Computed properties of PdCuO2 (C2/m)

PdCuO2 was modelled from PdAgO2 (C2/m) by replacing Ag by Cu.

Method
The geometry is from r2SCAN (VASP, 520 eV cutoff) under symmetry constraints. Single-point runs followed with the hybrid HSE06 (VASP). Values from PBEsol (VASP) follow a separate relaxation.

Computing times, on virtual CPUs of a shared Intel Xeon server
Method | k-points | One run
r2SCAN (VASP) | 12×7×12 | not given
r2SCAN (GPAW) | 12×7×12 | 45 min on 8 CPUs
PBEsol (VASP) | 12×7×12 | not given
HSE06 (VASP) | 7×4×7 | not given
PBEsol+DMFT (w2dynamics) | 12×12×6 | not given
One run is the wall time to compute the 8-atom cell from scratch, at fixed geometry with those k-points, plus any analysis of its bands, orbitals and charges, which differs between methods. DMFT's k-points and times are for primitive cells, which can have fewer atoms, and one run covers its bands and all the iterations of its loop.

The density of states is a broadened average over interpolated bands, and can be 20% or more from the value at the Fermi level itself.

Structure
The crystal is monoclinic (C2/m). Its primitive cell in JSON:
{"lattice_angstrom": [[0.0, 3.0318, 0.0], [-2.47, 0.0, 5.7108], [5.9228, -1.5159, -0.0364]], "species": ["O", "O", "O", "O", "Pd", "Pd", "Cu", "Cu"], "fractional": [[0.0606, 0.7362, 0.1212], [0.9394, 0.2638, 0.8788], [0.3852, 0.8347, 0.7704], [0.6148, 0.1653, 0.2296], [0.0, 0.0, 0.0], [0.5, 0.5, 0.0], [0.2292, 0.8168, 0.4584], [0.7708, 0.1832, 0.5416]]}

Properties
Method | Band gap (eV) | Formation energy (eV/atom) | Volume per atom (Å³) | Density of states at E_F (states/eV per atom)
r2SCAN | 0.04 | −0.564 | 12.78 | n/a
HSE06 | 1.01 | n/a | n/a | n/a
PBEsol | 0.00 | −0.491 | 12.57 | 0.17

In GPAW, r2SCAN gives a formation energy of −0.483 eV/atom. Dynamical mean-field theory (PBEsol+DMFT in w2dynamics; U = 5.2 eV and J = 0.7 eV on Pd d; a static U of 8 eV on O p) describes the paramagnet at 600 K. Such results depend on U and J, and some true Mott insulators stay metals. The paramagnet is a Fermi liquid. It has a mass enhancement of 1.1 and no large unscreened d moment.

Stability
At 0 K, the machine-learned potential MACE-MPA-0 finds no imaginary vibration in a supercell of 16 atoms.